Relaxed structures: Nb3V

Films of Nb3V with (100) faces were cut to different thicknesses. Each has the bulk's composition, and bare surfaces. The in-plane lattice was held at the bulk's, and all atoms relaxed.

The (100) surface of Nb3V (Pmma), 4.8 Å film, relaxed in PBEsol (VASP):
12
Lattice="4.5281 0 0 0 9.0595 0 0 0 16.2023" pbc="T T F"
Nb 0 7.95 6.645
Nb 0 3.398 6.666
Nb 2.264 5.771 6.663
V 2.264 0.984 6.856
Nb 0 1.096 8.101
Nb 2.264 3.375 8.101
Nb 0 5.705 8.101
V 2.264 7.945 8.101
V 2.264 0.984 9.346
Nb 0 3.398 9.536
Nb 2.264 5.771 9.539
Nb 0 7.95 9.557

The (100) surface of Nb3V (Pmma), 6.4 Å film, relaxed in PBEsol (VASP):
16
Lattice="4.5281 0 0 0 9.0595 0 0 0 17.8035" pbc="T T F"
Nb 0 7.936 6.522
Nb 0 3.55 6.559
Nb 2.264 6.071 6.599
V 2.264 0.766 6.748
Nb 0 1.096 8.02
Nb 2.264 3.392 7.991
Nb 0 5.715 8.189
V 2.264 7.985 8.26
V 2.264 1.075 9.544
Nb 0 3.345 9.615
Nb 2.264 5.667 9.812
Nb 0 7.964 9.784
V 2.264 8.293 11.056
Nb 2.264 2.988 11.205
Nb 0 5.509 11.245
Nb 0 1.124 11.282

The (100) surface of Nb3V (Pmma), 8.0 Å film, relaxed in PBEsol (VASP):
20
Lattice="4.5281 0 0 0 9.0595 0 0 0 19.4046" pbc="T T F"
Nb 0 3.344 6.609
Nb 2.264 5.802 6.637
Nb 0 7.989 6.651
V 2.264 0.979 6.904
Nb 2.264 3.35 8.038
Nb 0 5.687 8.032
Nb 0 1.109 8.111
V 2.264 7.974 8.125
V 2.264 1.041 9.702
Nb 0 3.403 9.702
Nb 2.264 5.726 9.702
Nb 0 7.926 9.702
Nb 0 1.109 11.293
V 2.264 7.974 11.279
Nb 2.264 3.35 11.367
Nb 0 5.687 11.373
V 2.264 0.979 12.501
Nb 0 3.344 12.795
Nb 2.264 5.802 12.767
Nb 0 7.989 12.753

The (100) surface of Nb3V (Pmma), 9.6 Å film, relaxed in PBEsol (VASP):
24
Lattice="4.5281 0 0 0 9.0595 0 0 0 21.0058" pbc="T T F"
Nb 0 3.41 6.576
Nb 2.264 5.886 6.615
Nb 0 8.006 6.619
V 2.264 0.965 6.865
Nb 2.264 3.377 8.02
Nb 0 1.119 8.092
Nb 0 5.715 8.07
V 2.264 7.994 8.163
V 2.264 1.048 9.649
Nb 0 3.391 9.622
Nb 2.264 5.737 9.676
Nb 0 7.952 9.705
Nb 0 1.107 11.301
Nb 2.264 3.322 11.33
Nb 0 5.669 11.384
V 2.264 8.011 11.357
V 2.264 1.065 12.842
Nb 0 3.344 12.936
Nb 0 7.94 12.914
Nb 2.264 5.683 12.985
V 2.264 8.095 14.141
Nb 0 1.054 14.387
Nb 2.264 3.174 14.391
Nb 0 5.649 14.43
